Relaxed structures: TiTaRuAl5

One point defect at a time was put into TiTaRuAl5: Ta-on-Al antisite (next to 8 Al and 4 Ta); Ru vacancy; H interstitial. The perfect cell has 32 atoms. Its lattice was held, and the atoms relaxed.

A neutral Ta-on-Al antisite (next to 8 Al and 4 Ta) in TiTaRuAl5 (P4/mmm), 32-atom cell, relaxed in r2SCAN (VASP):
{"group": "I4/mmm", "cell": {"a": 7.614, "c": 16.852}, "sites": [["Al", "2a", 0, 0, 0], ["Al", "4c", 0, 0.5, 0], ["Al", "16n", 0, 0.2496, 0.1296], ["Al", "16n", 0, 0.251, 0.372], ["Ru", "8f", 0.25, 0.25, 0.25], ["Ta", "2b", 0, 0, 0.5], ["Ta", "8h", 0.2429, 0.2429, 0], ["Ti", "4d", 0, 0.5, 0.25], ["Ti", "4e", 0, 0, 0.2518]]}

A neutral Ta-on-Al antisite (next to 8 Al and 4 Ta) in TiTaRuAl5 (P4/mmm), 32-atom cell, relaxed in PBEsol (VASP):
{"group": "I4/mmm", "cell": {"a": 7.609, "c": 16.761}, "sites": [["Al", "2b", 0, 0, 0.5], ["Al", "4c", 0, 0.5, 0], ["Al", "16n", 0, 0.2498, 0.3698], ["Al", "16n", 0, 0.2506, 0.1285], ["Ru", "8f", 0.25, 0.25, 0.25], ["Ta", "2a", 0, 0, 0], ["Ta", "8h", 0.2435, 0.2435, 0.5], ["Ti", "4d", 0, 0.5, 0.25], ["Ti", "4e", 0, 0, 0.2483]]}

A neutral Ru vacancy in TiTaRuAl5 (P4/mmm), 32-atom cell, relaxed in r2SCAN (VASP):
{"group": "I4/mmm", "cell": {"a": 7.614, "c": 16.852}, "sites": [["Al", "8f", 0.25, 0.25, 0.25], ["Al", "16n", 0, 0.2483, 0.3771], ["Al", "16n", 0, 0.255, 0.1215], ["Ru", "2b", 0, 0, 0.5], ["Ru", "4c", 0, 0.5, 0], ["Ta", "4d", 0, 0.5, 0.25], ["Ta", "4e", 0, 0, 0.2464], ["Ti", "8h", 0.2453, 0.2453, 0.5]]}

A neutral Ru vacancy in TiTaRuAl5 (P4/mmm), 32-atom cell, relaxed in PBEsol (VASP):
{"group": "I4/mmm", "cell": {"a": 7.609, "c": 16.761}, "sites": [["Al", "8f", 0.25, 0.25, 0.25], ["Al", "16n", 0, 0.2488, 0.3781], ["Al", "16n", 0, 0.2539, 0.1206], ["Ru", "2b", 0, 0, 0.5], ["Ru", "4c", 0, 0.5, 0], ["Ta", "4d", 0, 0.5, 0.25], ["Ta", "4e", 0, 0, 0.2467], ["Ti", "8h", 0.2459, 0.2459, 0.5]]}

A neutral H interstitial in TiTaRuAl5 (P4/mmm), 32-atom cell, relaxed in r2SCAN (VASP):
{"group": "I4mm", "cell": {"a": 7.614, "c": 16.852}, "sites": [["Al", "2a", 0, 0, 0.2505], ["Al", "2a", 0, 0, 0.7567], ["Al", "4b", 0, 0.5, 0.2519], ["Al", "8d", 0, 0.2487, 0.1216], ["Al", "8d", 0, 0.2494, 0.379], ["Al", "8d", 0, 0.2506, 0.8788], ["Al", "8d", 0, 0.2565, 0.622], ["H", "2a", 0, 0, 0.6093], ["Ru", "8c", 0.2482, 0.2482, 0], ["Ta", "8c", 0.2498, 0.2498, 0.7496], ["Ti", "2a", 0, 0, 0.5011], ["Ti", "2a", 0, 0, 0.9995], ["Ti", "4b", 0, 0.5, 0.4999]]}

A neutral H interstitial in TiTaRuAl5 (P4/mmm), 32-atom cell, relaxed in PBEsol (VASP):
{"group": "I4mm", "cell": {"a": 7.609, "c": 16.761}, "sites": [["Al", "2a", 0, 0, 0.2506], ["Al", "2a", 0, 0, 0.7557], ["Al", "4b", 0, 0.5, 0.252], ["Al", "8d", 0, 0.2487, 0.1209], ["Al", "8d", 0, 0.2494, 0.3798], ["Al", "8d", 0, 0.2505, 0.8794], ["Al", "8d", 0, 0.2567, 0.6213], ["H", "2a", 0, 0, 0.6096], ["Ru", "8c", 0.2481, 0.2481, 0], ["Ta", "8c", 0.25, 0.25, 0.2496], ["Ti", "2a", 0, 0, 0.5013], ["Ti", "2a", 0, 0, 0.9995], ["Ti", "4b", 0, 0.5, 0.4999]]}
